Relaxed structures: Al3PAsSb

In Al3PAsSb, every Al atom was replaced by B, Ga or In. Each began in the structure of Al3PAsSb, and the atoms and the lattice relaxed within its symmetry.

Al3PAsSb (Cm), relaxed in optPBE-vdW (VASP):
{"group": "Cm", "cell": {"a": 13.674, "b": 4.121, "c": 5.831, "beta": 115.23}, "sites": [["Al", "2a", 0.0047, 0, 0.0362], ["Al", "2a", 0.1757, 0.5, 0.6523], ["Al", "2a", 0.3196, 0, 0.3128], ["As", "2a", 0.3306, 0.5, 0.0803], ["P", "2a", 0.1689, 0, 0.4204], ["Sb", "2a", 0.0005, 0.5, 0.748]]}

B3PAsSb (Cm), relaxed in optPBE-vdW (VASP):
{"group": "Cm", "cell": {"a": 11.485, "b": 3.458, "c": 4.912, "beta": 115.3}, "sites": [["As", "2a", 0.3303, 0.5, 0.0795], ["B", "2a", 0.0067, 0, 0.0465], ["B", "2a", 0.1767, 0.5, 0.6446], ["B", "2a", 0.3167, 0, 0.3117], ["P", "2a", 0.1687, 0, 0.4147], ["Sb", "2a", 0.001, 0.5, 0.753]]}

Ga3PAsSb (Cm), relaxed in optPBE-vdW (VASP):
{"group": "Cm", "cell": {"a": 13.704, "b": 4.133, "c": 5.845, "beta": 115.22}, "sites": [["As", "2a", 0.3311, 0.5, 0.0804], ["Ga", "2a", 0.0051, 0, 0.0345], ["Ga", "2a", 0.1749, 0.5, 0.6527], ["Ga", "2a", 0.32, 0, 0.3143], ["P", "2a", 0.1685, 0, 0.4192], ["Sb", "2a", 0.0003, 0.5, 0.7491]]}

In3PAsSb (Cm), relaxed in optPBE-vdW (VASP):
{"group": "Cm", "cell": {"a": 14.737, "b": 4.441, "c": 6.282, "beta": 115.21}, "sites": [["As", "2a", 0.3313, 0.5, 0.0809], ["In", "2a", 0.0046, 0, 0.0315], ["In", "2a", 0.1744, 0.5, 0.6544], ["In", "2a", 0.321, 0, 0.3153], ["P", "2a", 0.1684, 0, 0.4205], ["Sb", "2a", 0.0002, 0.5, 0.7475]]}

Ga3PAsSb (Cm), held on the lattice of Al3PAsSb, relaxed in r2SCAN (VASP):
{"group": "Cm", "cell": {"a": 13.534, "b": 4.079, "c": 5.77, "beta": 115.22}, "sites": [["As", "2a", 0.331, 0.5, 0.0803], ["Ga", "2a", 0.0047, 0, 0.0344], ["Ga", "2a", 0.1751, 0.5, 0.6531], ["Ga", "2a", 0.3203, 0, 0.3139], ["P", "2a", 0.1686, 0, 0.419], ["Sb", "2a", 0.0004, 0.5, 0.7493]]}

Ga3PAsSb (Cm), held on the lattice of Al3PAsSb, relaxed in PBEsol (VASP):
{"group": "Cm", "cell": {"a": 13.522, "b": 4.077, "c": 5.764, "beta": 115.22}, "sites": [["As", "2a", 0.3311, 0.5, 0.0805], ["Ga", "2a", 0.0049, 0, 0.0347], ["Ga", "2a", 0.1751, 0.5, 0.6526], ["Ga", "2a", 0.32, 0, 0.3138], ["P", "2a", 0.1685, 0, 0.4193], ["Sb", "2a", 0.0004, 0.5, 0.7491]]}

Ga3PAsSb (Cm), held on the lattice of Al3PAsSb, relaxed in optPBE-vdW (VASP):
{"group": "Cm", "cell": {"a": 13.674, "b": 4.121, "c": 5.831, "beta": 115.23}, "sites": [["As", "2a", 0.3311, 0.5, 0.0804], ["Ga", "2a", 0.0051, 0, 0.0346], ["Ga", "2a", 0.1749, 0.5, 0.6527], ["Ga", "2a", 0.32, 0, 0.3142], ["P", "2a", 0.1685, 0, 0.4193], ["Sb", "2a", 0.0003, 0.5, 0.7489]]}
